Relaxed structures: W4Ge3Si5

In W4Ge3Si5, every Ge atom was replaced by C or Hf. Each began in the structure of W4Ge3Si5, and the atoms and the lattice relaxed within its symmetry.

W4Ge3Si5 (Cm), relaxed in PBE (VASP):
{"group": "Cm", "cell": {"a": 8.017, "b": 4.632, "c": 9.267, "beta": 90.01}, "sites": [["Ge", "2a", 0.1654, 0.5, 0.4961], ["Ge", "2a", 0.3337, 0.5, 0.7531], ["Ge", "2a", 0.3346, 0, 0.5005], ["Si", "2a", 0.1619, 0, 0.7539], ["Si", "2a", 0.1638, 0.5, 0.0036], ["Si", "2a", 0.1643, 0, 0.2464], ["Si", "2a", 0.3355, 0, 0], ["Si", "2a", 0.3378, 0.5, 0.2464], ["W", "2a", 0, 0.5, 0.2451], ["W", "2a", 0.0017, 0, 0.4973], ["W", "2a", 0.0022, 0, 0.0024], ["W", "2a", 0.499, 0, 0.7552]]}
